Relaxed structures: Mg2Zn5O7

In Mg2Zn5O7, every Mg atom was replaced by Ca or Cd. Each began in the structure of Mg2Zn5O7, and the atoms and the lattice relaxed within its symmetry.

Mg2Zn5O7 (R3m), relaxed in r2SCAN:
{"group": "R3m", "cell": {"a": 3.224, "c": 55.07}, "sites": [["Mg", "3a", 0, 0, 0.0003], ["Mg", "3a", 0, 0, 0.5718], ["O", "3a", 0, 0, 0.1071], ["O", "3a", 0, 0, 0.2497], ["O", "3a", 0, 0, 0.3927], ["O", "3a", 0, 0, 0.536], ["O", "3a", 0, 0, 0.6782], ["O", "3a", 0, 0, 0.8214], ["O", "3a", 0, 0, 0.9645], ["Zn", "3a", 0, 0, 0.1429], ["Zn", "3a", 0, 0, 0.2855], ["Zn", "3a", 0, 0, 0.4285], ["Zn", "3a", 0, 0, 0.7141], ["Zn", "3a", 0, 0, 0.8571]]}

Mg2Zn5O7 (R3m), relaxed in r2SCAN+rVV10:
{"group": "R3m", "cell": {"a": 3.215, "c": 54.915}, "sites": [["Mg", "3a", 0, 0, 0.4282], ["Mg", "3a", 0, 0, 0.9996], ["O", "3a", 0, 0, 0.0355], ["O", "3a", 0, 0, 0.1786], ["O", "3a", 0, 0, 0.3217], ["O", "3a", 0, 0, 0.464], ["O", "3a", 0, 0, 0.6072], ["O", "3a", 0, 0, 0.7503], ["O", "3a", 0, 0, 0.8929], ["Zn", "3a", 0, 0, 0.1429], ["Zn", "3a", 0, 0, 0.2859], ["Zn", "3a", 0, 0, 0.5714], ["Zn", "3a", 0, 0, 0.7145], ["Zn", "3a", 0, 0, 0.8571]]}

Ca2Zn5O7 (R3m), relaxed in r2SCAN:
{"group": "R3m", "cell": {"a": 3.34, "c": 57.635}, "sites": [["Ca", "3a", 0, 0, 0.4309], ["Ca", "3a", 0, 0, 0.9974], ["O", "3a", 0, 0, 0.0369], ["O", "3a", 0, 0, 0.1819], ["O", "3a", 0, 0, 0.3149], ["O", "3a", 0, 0, 0.4703], ["O", "3a", 0, 0, 0.604], ["O", "3a", 0, 0, 0.7483], ["O", "3a", 0, 0, 0.893], ["Zn", "3a", 0, 0, 0.1479], ["Zn", "3a", 0, 0, 0.2811], ["Zn", "3a", 0, 0, 0.5699], ["Zn", "3a", 0, 0, 0.7146], ["Zn", "3a", 0, 0, 0.8589]]}

Ca2Zn5O7 (R3m), relaxed in PBEsol:
{"group": "R3m", "cell": {"a": 3.334, "c": 57.436}, "sites": [["Ca", "3a", 0, 0, 0.0025], ["Ca", "3a", 0, 0, 0.5692], ["O", "3a", 0, 0, 0.107], ["O", "3a", 0, 0, 0.2516], ["O", "3a", 0, 0, 0.3959], ["O", "3a", 0, 0, 0.5299], ["O", "3a", 0, 0, 0.6849], ["O", "3a", 0, 0, 0.8182], ["O", "3a", 0, 0, 0.9631], ["Zn", "3a", 0, 0, 0.1412], ["Zn", "3a", 0, 0, 0.2854], ["Zn", "3a", 0, 0, 0.43], ["Zn", "3a", 0, 0, 0.7188], ["Zn", "3a", 0, 0, 0.8523]]}

Cd2Zn5O7 (R3m), relaxed in r2SCAN:
{"group": "R3m", "cell": {"a": 3.292, "c": 57.897}, "sites": [["Cd", "3a", 0, 0, 0.0011], ["Cd", "3a", 0, 0, 0.5682], ["O", "3a", 0, 0, 0.1075], ["O", "3a", 0, 0, 0.2521], ["O", "3a", 0, 0, 0.3961], ["O", "3a", 0, 0, 0.5302], ["O", "3a", 0, 0, 0.685], ["O", "3a", 0, 0, 0.8188], ["O", "3a", 0, 0, 0.9631], ["Zn", "3a", 0, 0, 0.1413], ["Zn", "3a", 0, 0, 0.2856], ["Zn", "3a", 0, 0, 0.4299], ["Zn", "3a", 0, 0, 0.7185], ["Zn", "3a", 0, 0, 0.8527]]}

Cd2Zn5O7 (R3m), relaxed in PBEsol:
{"group": "R3m", "cell": {"a": 3.286, "c": 57.775}, "sites": [["Cd", "3a", 0, 0, 0.0009], ["Cd", "3a", 0, 0, 0.5681], ["O", "3a", 0, 0, 0.1074], ["O", "3a", 0, 0, 0.2521], ["O", "3a", 0, 0, 0.396], ["O", "3a", 0, 0, 0.5303], ["O", "3a", 0, 0, 0.685], ["O", "3a", 0, 0, 0.8189], ["O", "3a", 0, 0, 0.9631], ["Zn", "3a", 0, 0, 0.1413], ["Zn", "3a", 0, 0, 0.2856], ["Zn", "3a", 0, 0, 0.4299], ["Zn", "3a", 0, 0, 0.7184], ["Zn", "3a", 0, 0, 0.8528]]}

Cd2Zn5O7 (R3m), relaxed in r2SCAN+rVV10:
{"group": "R3m", "cell": {"a": 3.278, "c": 57.774}, "sites": [["Cd", "3a", 0, 0, 0.001], ["Cd", "3a", 0, 0, 0.5681], ["O", "3a", 0, 0, 0.1075], ["O", "3a", 0, 0, 0.2522], ["O", "3a", 0, 0, 0.3961], ["O", "3a", 0, 0, 0.5302], ["O", "3a", 0, 0, 0.6851], ["O", "3a", 0, 0, 0.8188], ["O", "3a", 0, 0, 0.9631], ["Zn", "3a", 0, 0, 0.1413], ["Zn", "3a", 0, 0, 0.2856], ["Zn", "3a", 0, 0, 0.4299], ["Zn", "3a", 0, 0, 0.7185], ["Zn", "3a", 0, 0, 0.8527]]}

Cd2Zn5O7 (R3m), held on the lattice of Mg2Zn5O7, relaxed in r2SCAN:
{"group": "R3m", "cell": {"a": 3.224, "c": 55.07}, "sites": [["Cd", "3a", 0, 0, 0.4321], ["Cd", "3a", 0, 0, 0.9988], ["O", "3a", 0, 0, 0.0374], ["O", "3a", 0, 0, 0.1818], ["O", "3a", 0, 0, 0.3147], ["O", "3a", 0, 0, 0.4707], ["O", "3a", 0, 0, 0.6041], ["O", "3a", 0, 0, 0.748], ["O", "3a", 0, 0, 0.8929], ["Zn", "3a", 0, 0, 0.1471], ["Zn", "3a", 0, 0, 0.2805], ["Zn", "3a", 0, 0, 0.5695], ["Zn", "3a", 0, 0, 0.7138], ["Zn", "3a", 0, 0, 0.8583]]}

Cd2Zn5O7 (R3m), held on the lattice of Mg2Zn5O7, relaxed in PBEsol:
{"group": "R3m", "cell": {"a": 3.225, "c": 55.013}, "sites": [["Cd", "3a", 0, 0, 0.4321], ["Cd", "3a", 0, 0, 0.9989], ["O", "3a", 0, 0, 0.0374], ["O", "3a", 0, 0, 0.1818], ["O", "3a", 0, 0, 0.3148], ["O", "3a", 0, 0, 0.4707], ["O", "3a", 0, 0, 0.6042], ["O", "3a", 0, 0, 0.7481], ["O", "3a", 0, 0, 0.893], ["Zn", "3a", 0, 0, 0.147], ["Zn", "3a", 0, 0, 0.2806], ["Zn", "3a", 0, 0, 0.5694], ["Zn", "3a", 0, 0, 0.7138], ["Zn", "3a", 0, 0, 0.8582]]}
